Relaxed structures: K2CdSn

One point defect at a time was put into K2CdSn: Cd interstitial; Sn interstitial; Cu interstitial. The perfect cell has 32 atoms. Its lattice was held, and the atoms relaxed.

A neutral Cd interstitial in K2CdSn (Cmcm), 32-atom cell, relaxed in r2SCAN:
33
Lattice="0 8.595 6.4426 0 -8.595 6.4426 10.9302 0 0" pbc="T T T"
K 7.429 -1.19 1.551
Sn 5.384 1.941 1.572
K 3.71 -1.42 1.757
Cd 0.038 -0.02 3.158
Cd 5.489 4.159 3.225
Cd 3.767 -5.399 4.631
Sn 10.767 -6.343 4.82
K 9.078 -3.06 4.83
K 3.608 1.216 4.828
K 7.353 1.229 4.837
Sn 10.917 2.177 4.824
K 1.961 5.191 4.802
K 9.131 5.48 4.829
Sn 5.602 6.416 4.816
K 1.741 -2.826 4.863
Sn 5.63 -2.003 4.868
Cd 5.49 4.183 6.427
Cd 0.007 -0.025 6.488
Cd 5.558 -4.225 6.588
K 1.892 -5.582 7.854
K 3.686 -1.303 8.029
K 9.01 3.068 8.037
Sn 0.095 6.316 7.981
K 8.999 -5.517 8.057
Sn 0.074 -2.285 8.107
K 7.406 -1.229 8.102
Sn 5.376 2.008 8.139
K 1.821 2.968 8.16
Cd 5.768 4.481 9.475
Cd 10.808 -0.023 9.676
K 7.079 1.246 11.274
K 3.051 0.205 11.516
Cd 10.734 -0.005 12.876

A neutral Cd interstitial in K2CdSn (Cmcm), 32-atom cell, relaxed in PBEsol:
33
Lattice="0 8.4882 6.3605 0 -8.4882 6.3605 10.8114 0 0" pbc="T T T"
Sn 5.318 1.823 1.461
K 7.331 -1.228 1.561
K 3.628 -1.492 1.802
Cd 5.661 -4.096 3.149
Cd 10.796 0.031 3.086
Cd 5.43 4.038 3.105
Cd 3.407 -5.366 4.412
Sn 0.269 -6.136 4.712
Sn 10.756 2.225 4.74
K 1.916 5.216 4.709
K 8.973 -3.001 4.763
K 1.711 -2.651 4.834
K 3.536 1.212 4.76
K 7.262 1.243 4.769
K 9.069 5.449 4.765
Sn 5.608 6.202 4.782
Sn 5.549 -1.915 4.869
Cd 5.325 -4.277 6.359
Cd 10.747 0.025 6.404
Cd 5.377 4.057 6.471
K 1.905 -5.484 7.825
K 1.725 2.983 7.849
K 8.911 -5.445 7.933
K 8.857 3.031 7.945
Sn 0.046 6.256 7.857
Sn 0.014 -2.248 7.993
K 3.591 -1.314 7.953
K 7.288 -1.278 8.006
Sn 5.182 1.918 8.236
Cd 0.035 0.031 9.546
K 7.202 1.176 11.146
K 3.313 0.175 11.475
Cd 10.782 0.064 12.67

A neutral Sn interstitial in K2CdSn (Cmcm), 32-atom cell, spin-polarized, relaxed in r2SCAN:
33
Lattice="0 8.595 6.4426 0 -8.595 6.4426 10.9302 0 0" pbc="T T T"
K 3.718 -1.238 1.581
K 7.432 -1.226 1.671
Cd 10.877 0.03 3.259
Sn 4.112 3.743 4.004
Sn 5.531 -1.98 4.725
Sn 0.015 -6.346 4.782
K 1.941 -3.148 4.778
K 7.087 1.387 4.778
Sn 10.704 2.285 4.847
K 9.112 5.605 4.846
K 1.606 5.693 4.839
K 9.078 -3.058 4.856
K 3.282 0.772 5.232
Cd 5.5 -4.243 6.273
Cd 0.047 -8.563 6.441
Cd 10.804 0.028 6.418
Cd 5.59 4.18 6.516
K 7.522 -0.916 7.799
K 1.916 3.12 7.908
K 9.261 -5.565 7.992
Sn 0.064 -2.239 7.988
Sn 5.559 -6.382 8.09
K 1.842 -5.568 8.055
K 9.009 3.148 8.068
Sn 0.103 6.392 8.079
K 3.704 -1.541 8.195
Sn 5.418 1.943 8.181
Cd 6.458 -3.872 9.141
Cd 0.078 0.034 9.576
Cd 5.529 4.284 9.623
Sn 5.564 -2.148 11.223
K 3.602 1.269 11.218
K 7.355 1.227 11.288

A neutral Sn interstitial in K2CdSn (Cmcm), 32-atom cell, spin-polarized, relaxed in PBEsol:
33
Lattice="0 8.4882 6.3605 0 -8.4882 6.3605 10.8114 0 0" pbc="T T T"
K 3.652 -1.237 1.559
K 7.365 -1.204 1.652
Sn 5.423 2.145 1.668
Cd 10.753 0.033 3.208
Sn 4.063 3.655 4.056
Sn 10.807 -6.232 4.725
K 1.936 -3.123 4.71
Sn 5.514 -1.948 4.669
K 7.067 1.386 4.727
K 8.994 -3.011 4.786
Sn 10.646 2.313 4.759
K 8.976 5.552 4.767
K 1.586 5.666 4.773
K 3.229 0.687 5.115
Cd 5.449 -4.215 6.199
Cd 10.708 0.043 6.317
Cd 0.034 -8.453 6.364
Cd 5.569 4.182 6.504
K 7.482 -0.913 7.703
K 1.919 3.073 7.772
K 9.12 -5.488 7.881
Sn 0.083 -2.227 7.872
K 1.822 -5.495 7.963
K 8.933 3.104 7.964
Sn 0.101 6.279 7.976
K 3.662 -1.514 8.07
Sn 5.355 1.882 8.051
Cd 6.333 -3.811 8.998
Cd 0.075 0.047 9.447
Cd 5.476 4.207 9.52
Sn 5.453 -2.1 11.082
K 7.277 1.219 11.144
K 3.526 1.253 11.078

A neutral Cu interstitial in K2CdSn (Cmcm), 32-atom cell, relaxed in r2SCAN:
33
Lattice="0 8.595 6.4426 0 -8.595 6.4426 10.9302 0 0" pbc="T T T"
K 3.597 -1.222 1.614
K 7.328 -1.222 1.614
Sn 5.462 2.114 1.699
Cd 10.927 0 3.221
Cd 5.462 4.354 3.333
Sn 5.462 -2.114 4.744
Sn 10.927 -6.326 4.837
K 1.852 -3.092 4.766
K 9.073 -3.093 4.766
K 3.597 1.222 4.828
K 7.328 1.222 4.828
Sn 10.927 2.251 4.846
K 1.9 5.571 4.845
K 9.025 5.571 4.845
Cd 5.462 -4.297 6.443
Cd 10.927 -0.019 6.432
Cd 5.463 4.297 6.443
Cd 10.927 -8.576 6.454
K 3.477 -1.381 7.865
K 7.447 -1.381 7.865
Sn 10.927 -2.269 8.048
Sn 5.463 1.9 8.016
K 1.9 3.024 8.041
K 9.025 3.024 8.041
Sn 10.927 6.344 8.04
K 1.852 -5.503 8.119
K 9.073 -5.502 8.119
Cd 5.462 4.241 9.553
Cu 5.462 0 9.664
Cd 10.927 0 9.664
Sn 5.463 -1.9 11.312
K 3.477 1.381 11.463
K 7.447 1.381 11.463

A neutral Cu interstitial in K2CdSn (Cmcm), 32-atom cell, relaxed in PBEsol:
33
Lattice="0 8.4882 6.3605 0 -8.4882 6.3605 10.8114 0 0" pbc="T T T"
K 3.55 -1.215 1.6
K 7.257 -1.214 1.599
Sn 5.403 2.052 1.666
Cd 10.809 0 3.18
Cd 5.403 4.284 3.291
K 1.843 -3.047 4.705
K 8.962 -3.047 4.706
Sn 5.403 -2.052 4.695
Sn 10.808 -6.219 4.773
K 3.55 1.215 4.761
K 7.257 1.214 4.761
Sn 10.809 2.25 4.786
K 1.889 5.508 4.784
K 8.918 5.507 4.784
Cd 10.808 -0.022 6.349
Cd 10.808 -8.467 6.372
Cd 5.403 -4.244 6.361
Cd 5.407 4.244 6.361
K 3.428 -1.374 7.767
K 7.376 -1.372 7.769
Sn 10.808 -2.269 7.948
Sn 5.403 1.87 7.899
K 1.889 2.98 7.937
K 8.918 2.981 7.937
Sn 10.809 6.238 7.935
K 1.843 -5.441 8.016
K 8.962 -5.442 8.015
Cd 5.403 4.204 9.43
Cu 5.4 0 9.541
Cd 10.808 0 9.541
Sn 5.403 -1.87 11.183
K 3.428 1.374 11.315
K 7.376 1.372 11.313
